Crystal record: Cs3Rb3TeSe5 (P31m)

This crystal was modelled from RbSe (P-62m) by replacing 16.7% of the Se by Te in an ordered pattern, then making a 1 + 1 superlattice of Rb and Cs (0001) planes.

r2SCAN: meta-GGA DFT (VASP), gave the structure
HSE06: hybrid DFT (VASP), at the r2SCAN geometry
PBEsol: plane-wave DFT (VASP), relaxed for itself

Computing times, on virtual CPUs of a shared Intel Xeon server
Method | k-points | One run
r2SCAN (VASP) | 5×3×3 | 5.4 min on 2 CPUs
PBEsol (VASP) | 5×3×3 | 3.7 min on 1 CPU
rMGGAC (VASP) | 5×3×3 | 5.2 min on 6 CPUs
mBJ (VASP) | 5×3×3 | 6.4 min on 2 CPUs
HSE06 (VASP) | 3×2×2 | 3 min on 8 CPUs
N12-SX (VASP) | 3×2×2 | 3.2 min on 8 CPUs
One run is the wall time to compute the 12-atom cell from scratch, at fixed geometry with those k-points, plus any analysis of its bands, orbitals and charges, which differs between methods.

Spin-orbit coupling is left out of the properties listed below, though the crystal holds Te. Optical values are for the mean permittivity over polarisations, from direct transitions, broadened by 0.1 eV or more, and lack excitons, local fields and phonons. They have a k-mesh of their own (8×4×4), which can leave them a few per cent off. For HSE06 they come from the transitions of r2SCAN, all moved by the difference between the direct gaps, which can jump by a few tenths of an eV where that gap changes its k-point or its bands. The onset of absorption is not the band gap. In tests on known crystals, it was typically 23% too low in PBEsol and 8% too low in r2SCAN, but 9% too high with the hybrid HSE06. In tests on transparent crystals, the index at 589 nm was typically 11% too high in PBEsol and 6% too high in r2SCAN, and 3 or 4% off with the hybrid HSE06.

The crystal is trigonal (P31m). Its primitive cell in fractional coordinates:
a, b, c = 6.258, 9.87, 9.87 Å; α, β, γ = 120°, 90°, 90°
Te 0.3128 0 0
Se 0.7254 0 0
Se 0.1893 0.3333 0.6667
Se 0.8011 0.3333 0.6667
Se 0.1893 0.6667 0.3333
Se 0.8011 0.6667 0.3333
Cs 0.9892 0 0.3232
Cs 0.9892 0.3232 0
Cs 0.9892 0.6768 0.6768
Rb 0.5044 0 0.6443
Rb 0.5044 0.6443 0
Rb 0.5044 0.3557 0.3557

Band gap (eV): r2SCAN gives 1.11, HSE06 gives 1.73, PBEsol gives 0.55
Formation energy (eV/atom): r2SCAN gives −1.089, PBEsol gives −0.906
Volume per atom (Å³): r2SCAN gives 44.00, PBEsol gives 41.05
Onset of strong absorption (10 per μm), in eV: r2SCAN gives 3.34, HSE06 gives 3.92, PBEsol gives 2.49
Reflectance at 589 nm (%): r2SCAN gives 12.2, HSE06 gives 10.9, PBEsol gives 19.2
Refractive index at 589 nm: r2SCAN gives 2.07, HSE06 gives 1.99, PBEsol gives 2.56

In r2SCAN the gap is indirect; the valence edge is mainly Se p and Te p.

At 0 K, PBEsol finds it unstable, with imaginary vibration at the zone centre (down to 44i cm⁻¹).